Relaxed structures: CaPdIn2

Films of CaPdIn2 with (001) faces were cut to different thicknesses. Each has the bulk's composition, and bare surfaces. The in-plane lattice was held at the bulk's, and all atoms relaxed.

CaPdIn2 (Cmcm), relaxed in PBEsol:
{"group": "Cmcm", "cell": {"a": 4.432, "b": 10.323, "c": 7.745}, "sites": [["Ca", "4c", 0, 0.0667, 0.75], ["In", "8f", 0, 0.3557, 0.5525], ["Pd", "4c", 0, 0.2162, 0.25]]}

The (001) surface of CaPdIn2 (Cmcm), 3.9 Å film, relaxed in r2SCAN:
4
Lattice="5.6685 -0.0021 0 -1.7659 4.1132 0 0 0 16.0596" pbc="T T F"
In 0.487 2.645 6.577
Pd 2.078 0.892 8.03
Ca 3.277 3.842 8.03
In 0.487 2.645 9.483

The (001) surface of CaPdIn2 (Cmcm), 3.9 Å film, relaxed in PBEsol:
4
Lattice="5.6171 0.0001 0 -1.7483 4.0723 0 0 0 16.0596" pbc="T T F"
In 0.484 2.619 6.565
Pd 2.068 0.888 8.03
Ca 3.24 3.803 8.03
In 0.484 2.619 9.495

The (001) surface of CaPdIn2 (Cmcm), 7.7 Å film, relaxed in r2SCAN:
8
Lattice="5.6685 -0.0021 0 -1.7659 4.1132 0 0 0 19.9321" pbc="T T F"
In 0.485 2.644 6.586
Ca 3.254 3.832 7.904
Pd 2.041 0.876 7.975
In 0.52 2.659 9.646
In 3.383 1.452 10.286
Ca 0.649 0.279 12.028
Pd 1.862 3.235 11.957
In 3.418 1.467 13.346

The (001) surface of CaPdIn2 (Cmcm), 7.7 Å film, relaxed in PBEsol:
8
Lattice="5.6171 0.0001 0 -1.7483 4.0723 0 0 0 19.9321" pbc="T T F"
In 0.472 2.614 6.585
Ca 3.222 3.795 7.93
Pd 2.034 0.873 7.979
In 0.503 2.627 9.64
In 3.366 1.445 10.292
Ca 0.647 0.278 12.002
Pd 1.835 3.199 11.953
In 3.396 1.458 13.347

The (001) surface of CaPdIn2 (Cmcm), 11.6 Å film, relaxed in r2SCAN:
12
Lattice="5.6685 -0.0021 0 -1.7659 4.1132 0 0 0 23.8045" pbc="T T F"
In 0.457 2.632 6.525
Ca 3.252 3.832 7.928
Pd 2.047 0.879 7.96
In 0.553 2.673 9.573
In 3.41 1.464 10.33
Ca 0.641 0.275 11.902
Pd 1.861 3.235 11.902
In 3.41 1.464 13.474
In 0.553 2.673 14.232
Pd 2.047 0.879 15.845
Ca 3.252 3.832 15.877
In 0.457 2.632 17.279

The (001) surface of CaPdIn2 (Cmcm), 11.6 Å film, relaxed in PBEsol:
12
Lattice="5.6171 0.0001 0 -1.7483 4.0723 0 0 0 23.8045" pbc="T T F"
In 0.453 2.606 6.543
Pd 2.037 0.874 7.979
Ca 3.221 3.794 7.975
In 0.533 2.64 9.586
In 3.389 1.455 10.341
Ca 0.643 0.276 11.902
Pd 1.843 3.203 11.902
In 3.389 1.455 13.463
In 0.533 2.64 14.218
Pd 2.037 0.874 15.826
Ca 3.221 3.794 15.83
In 0.453 2.606 17.261

The (001) surface of CaPdIn2 (Cmcm), 15.5 Å film, relaxed in r2SCAN:
16
Lattice="5.6685 -0.0021 0 -1.7659 4.1132 0 0 0 27.677" pbc="T T F"
In 0.387 2.602 6.511
Pd 2.005 0.861 7.941
Ca 3.2 3.81 7.889
In 0.506 2.653 9.56
In 3.373 1.448 10.308
Ca 0.62 0.266 11.926
Pd 1.835 3.223 11.887
In 3.395 1.458 13.428
In 0.507 2.653 14.249
Pd 2.068 0.888 15.79
Ca 3.282 3.845 15.751
In 0.53 2.663 17.369
In 3.397 1.458 18.117
Pd 1.898 3.25 19.736
Ca 0.702 0.302 19.788
In 3.516 1.509 21.166

The (001) surface of CaPdIn2 (Cmcm), 15.5 Å film, relaxed in PBEsol:
16
Lattice="5.6171 0.0001 0 -1.7483 4.0723 0 0 0 27.677" pbc="T T F"
In 0.397 2.582 6.549
Pd 2.003 0.86 7.977
Ca 3.181 3.777 7.956
In 0.497 2.625 9.59
In 3.36 1.442 10.335
Ca 0.628 0.269 11.938
Pd 1.824 3.195 11.902
In 3.377 1.45 13.434
In 0.491 2.622 14.243
Ca 3.241 3.803 15.739
Pd 2.045 0.878 15.775
In 0.509 2.63 17.342
In 3.372 1.448 18.087
Ca 0.687 0.295 19.721
Pd 1.865 3.212 19.7
In 3.472 1.491 21.128
